Relaxed structures: Mn4Fe2GeSi

Hydrostatic pressure was applied to Mn4Fe2GeSi. The atoms and the lattice relaxed at each pressure.

Mn4Fe2GeSi (P-4m2), spin-polarized, relaxed in r2SCAN (doubtful):
{"group": "P-4m2", "cell": {"a": 4.057, "c": 5.758}, "sites": [["Fe", "2g", 0, 0.5, 0.7453], ["Ge", "1b", 0.5, 0.5, 0], ["Mn", "1a", 0, 0, 0], ["Mn", "1c", 0.5, 0.5, 0.5], ["Mn", "2g", 0, 0.5, 0.2549], ["Si", "1d", 0, 0, 0.5]]}

Mn4Fe2GeSi (P-4m2), at 4 GPa, spin-polarized, relaxed in r2SCAN (doubtful):
{"group": "P-4m2", "cell": {"a": 4.015, "c": 5.695}, "sites": [["Fe", "2g", 0, 0.5, 0.7456], ["Ge", "1b", 0.5, 0.5, 0], ["Mn", "1a", 0, 0, 0], ["Mn", "1c", 0.5, 0.5, 0.5], ["Mn", "2g", 0, 0.5, 0.2549], ["Si", "1d", 0, 0, 0.5]]}

Mn4Fe2GeSi (P-4m2), at 4 GPa, spin-polarized, relaxed in PBEsol (doubtful):
{"group": "P-4m2", "cell": {"a": 3.923, "c": 5.56}, "sites": [["Fe", "2g", 0, 0.5, 0.7454], ["Ge", "1b", 0.5, 0.5, 0], ["Mn", "1a", 0, 0, 0], ["Mn", "1c", 0.5, 0.5, 0.5], ["Mn", "2g", 0, 0.5, 0.2544], ["Si", "1d", 0, 0, 0.5]]}

Mn4Fe2GeSi (P-4m2), at 4 GPa, spin-polarized, relaxed in HSE06 (doubtful):
{"group": "P-4m2", "cell": {"a": 4.411, "c": 5.726}, "sites": [["Fe", "2g", 0, 0.5, 0.7426], ["Ge", "1b", 0.5, 0.5, 0], ["Mn", "1a", 0, 0, 0], ["Mn", "1c", 0.5, 0.5, 0.5], ["Mn", "2g", 0, 0.5, 0.2544], ["Si", "1d", 0, 0, 0.5]]}

Mn4Fe2GeSi (P-4m2), at 8 GPa, spin-polarized, relaxed in r2SCAN (doubtful):
{"group": "P-4m2", "cell": {"a": 3.981, "c": 5.644}, "sites": [["Fe", "2g", 0, 0.5, 0.7457], ["Ge", "1b", 0.5, 0.5, 0], ["Mn", "1a", 0, 0, 0], ["Mn", "1c", 0.5, 0.5, 0.5], ["Mn", "2g", 0, 0.5, 0.2549], ["Si", "1d", 0, 0, 0.5]]}

Mn4Fe2GeSi (P-4m2), at 8 GPa, spin-polarized, relaxed in PBEsol (doubtful):
{"group": "P-4m2", "cell": {"a": 3.904, "c": 5.533}, "sites": [["Fe", "2g", 0, 0.5, 0.7454], ["Ge", "1b", 0.5, 0.5, 0], ["Mn", "1a", 0, 0, 0], ["Mn", "1c", 0.5, 0.5, 0.5], ["Mn", "2g", 0, 0.5, 0.2544], ["Si", "1d", 0, 0, 0.5]]}

Mn4Fe2GeSi (P-4m2), at 8 GPa, spin-polarized, relaxed in HSE06 (doubtful):
{"group": "P-4m2", "cell": {"a": 4.334, "c": 5.713}, "sites": [["Fe", "2g", 0, 0.5, 0.7423], ["Ge", "1b", 0.5, 0.5, 0], ["Mn", "1a", 0, 0, 0], ["Mn", "1c", 0.5, 0.5, 0.5], ["Mn", "2g", 0, 0.5, 0.2547], ["Si", "1d", 0, 0, 0.5]]}

Mn4Fe2GeSi (P-4m2), at 16 GPa, spin-polarized, relaxed in r2SCAN (doubtful):
{"group": "P-4m2", "cell": {"a": 3.924, "c": 5.562}, "sites": [["Fe", "2g", 0, 0.5, 0.7458], ["Ge", "1b", 0.5, 0.5, 0], ["Mn", "1a", 0, 0, 0], ["Mn", "1c", 0.5, 0.5, 0.5], ["Mn", "2g", 0, 0.5, 0.2547], ["Si", "1d", 0, 0, 0.5]]}

Mn4Fe2GeSi (P-4m2), at 16 GPa, spin-polarized, relaxed in PBEsol:
{"group": "P-4m2", "cell": {"a": 3.87, "c": 5.484}, "sites": [["Fe", "2g", 0, 0.5, 0.7456], ["Ge", "1b", 0.5, 0.5, 0], ["Mn", "1a", 0, 0, 0], ["Mn", "1c", 0.5, 0.5, 0.5], ["Mn", "2g", 0, 0.5, 0.2542], ["Si", "1d", 0, 0, 0.5]]}
